Relaxed structures: Fe3Co3Ni

In Fe3Co3Ni, one Co atom in 12 (next to 4 Co, 6 Fe and 4 Ni) was replaced by Cu or Ga. All runs used one cell of 28 atoms, in which the atoms and the lattice relaxed.

Fe3Co3Ni (P1), spin-polarized, relaxed in PBEsol:
28
Lattice="-0.4719 -3.9329 4.8124 -0.4719 3.9363 4.8151 -7.7878 1.9664 -2.4302" pbc="T T T"
Fe -0.002 0 0.005
Ni -4.628 0 0.408
Fe -5.833 1.968 1.057
Fe -2.433 0.001 1.366
Co -7.055 0 1.699
Co -7.055 3.935 1.701
Co -3.619 1.968 1.949
Fe -0.238 0.001 2.412
Ni -4.864 0.001 2.815
Ni -4.864 3.936 2.816
Co -1.445 -1.966 3.071
Co -1.445 1.968 3.072
Fe -6.069 -1.966 3.462
Fe -6.069 1.968 3.464
Fe -2.669 0.001 3.773
Fe -2.669 3.936 3.775
Co -7.291 0.001 4.106
Co -7.291 3.936 4.107
Co -3.855 -1.966 4.355
Co -3.855 1.969 4.356
Fe -0.474 0.002 4.819
Ni -5.1 0.002 5.222
Co -1.681 -1.965 5.478
Co -1.681 1.969 5.479
Fe -6.305 1.969 5.871
Fe -2.905 0.002 6.18
Co -4.091 1.97 6.763
Fe -0.71 0.002 7.226

Cu substituting for Co (next to 4 Co, 6 Fe and 4 Ni) in Fe3Co3Ni (P1), 1 in 12, spin-polarized, relaxed in PBEsol:
28
Lattice="-0.4538 -3.9475 4.8213 -0.4548 3.9487 4.8222 -7.7713 1.9747 -2.4615" pbc="T T T"
Fe -7.996 1.983 -0.05
Ni -4.609 0.009 0.382
Fe -5.806 1.976 1.025
Fe -2.426 -0.014 1.371
Co -7.025 -0.005 1.659
Co -7.024 3.954 1.662
Co -3.593 1.975 1.936
Ni -4.843 0.001 2.785
Ni -4.847 3.95 2.786
Co -1.428 -1.973 3.087
Co -1.449 1.974 3.091
Fe -6.04 -1.972 3.438
Fe -6.052 1.975 3.419
Fe -2.641 -0.017 3.775
Fe -2.642 3.966 3.776
Co -7.248 0.004 4.074
Co -7.246 3.947 4.074
Co -3.834 -1.974 4.366
Cu -3.849 1.975 4.407
Fe -0.456 -3.941 4.821
Fe -0.456 -0.006 4.821
Fe -8.451 1.967 4.774
Ni -5.064 -0.007 5.203
Co -1.666 -1.974 5.499
Co -1.638 1.976 5.506
Fe -6.253 1.975 5.848
Fe -2.878 0.016 6.193
Co -4.06 1.975 6.823

Ga substituting for Co (next to 4 Co, 6 Fe and 4 Ni) in Fe3Co3Ni (P1), 1 in 12, spin-polarized, relaxed in PBEsol:
28
Lattice="-0.4709 -3.9462 4.8251 -0.4723 3.9441 4.8232 -7.8001 1.9745 -2.4383" pbc="T T T"
Fe -8.03 1.98 -0.023
Ni -4.633 -0.005 0.386
Fe -5.831 1.976 1.05
Fe -2.435 -0.001 1.376
Co -7.064 -0.001 1.687
Co -7.068 3.948 1.695
Co -3.61 1.972 1.955
Ni -4.881 -0.007 2.785
Ni -4.877 3.952 2.784
Co -1.441 -1.97 3.089
Co -1.44 1.969 3.082
Fe -6.129 1.974 3.435
Fe -6.08 -1.973 3.47
Fe -2.651 -0.037 3.773
Fe -2.645 3.981 3.775
Co -7.304 -0.002 4.106
Co -7.306 3.948 4.106
Co -3.87 -1.975 4.385
Ga -3.894 1.974 4.423
Fe -0.47 -3.939 4.827
Fe -0.471 -0.008 4.826
Fe -8.506 1.967 4.803
Ni -5.1 0.005 5.208
Co -1.685 -1.975 5.5
Co -1.67 1.972 5.503
Fe -6.32 1.969 5.888
Fe -2.903 0 6.201
Co -4.094 1.973 6.847
